Relaxed structures: CaLaAsSe

In CaLaAsSe, every Se atom was replaced by S or Te. Each began in the structure of CaLaAsSe, and the atoms and the lattice relaxed within its symmetry.

CaLaAsSe (R3m), relaxed in r2SCAN+D3(BJ):
{"group": "R3m", "cell": {"a": 4.308, "c": 20.807}, "sites": [["As", "3a", 0, 0, 0.7474], ["Ca", "3a", 0, 0, 0.9999], ["La", "3a", 0, 0, 0.4924], ["Se", "3a", 0, 0, 0.2492]]}

CaLaAsS (R3m), relaxed in PBEsol:
{"group": "R3m", "cell": {"a": 4.217, "c": 20.15}, "sites": [["As", "3a", 0, 0, 0.2527], ["Ca", "3a", 0, 0, 0.0028], ["La", "3a", 0, 0, 0.5036], ["S", "3a", 0, 0, 0.7519]]}

CaLaAsS (R3m), relaxed in r2SCAN+D3(BJ):
{"group": "R3m", "cell": {"a": 4.244, "c": 20.338}, "sites": [["As", "3a", 0, 0, 0.747], ["Ca", "3a", 0, 0, 0.9974], ["La", "3a", 0, 0, 0.4958], ["S", "3a", 0, 0, 0.2486]]}

CaLaAsTe (R3m), relaxed in r2SCAN+D3(BJ):
{"group": "R3m", "cell": {"a": 4.421, "c": 21.718}, "sites": [["As", "3a", 0, 0, 0.7479], ["Ca", "3a", 0, 0, 0.0046], ["La", "3a", 0, 0, 0.4869], ["Te", "3a", 0, 0, 0.2495]]}

CaLaAsTe (R3m), held on the lattice of CaLaAsSe, relaxed in r2SCAN:
{"group": "R3m", "cell": {"a": 4.333, "c": 20.951}, "sites": [["As", "3a", 0, 0, 0.7467], ["Ca", "3a", 0, 0, 0.0043], ["La", "3a", 0, 0, 0.4873], ["Te", "3a", 0, 0, 0.2507]]}

CaLaAsTe (R3m), held on the lattice of CaLaAsSe, relaxed in PBEsol:
{"group": "R3m", "cell": {"a": 4.282, "c": 20.619}, "sites": [["As", "3a", 0, 0, 0.2534], ["Ca", "3a", 0, 0, 0.996], ["La", "3a", 0, 0, 0.5124], ["Te", "3a", 0, 0, 0.7493]]}

CaLaAsTe (R3m), held on the lattice of CaLaAsSe, relaxed in r2SCAN+D3(BJ):
{"group": "R3m", "cell": {"a": 4.308, "c": 20.808}, "sites": [["As", "3a", 0, 0, 0.7464], ["Ca", "3a", 0, 0, 0.0042], ["La", "3a", 0, 0, 0.4874], ["Te", "3a", 0, 0, 0.2509]]}
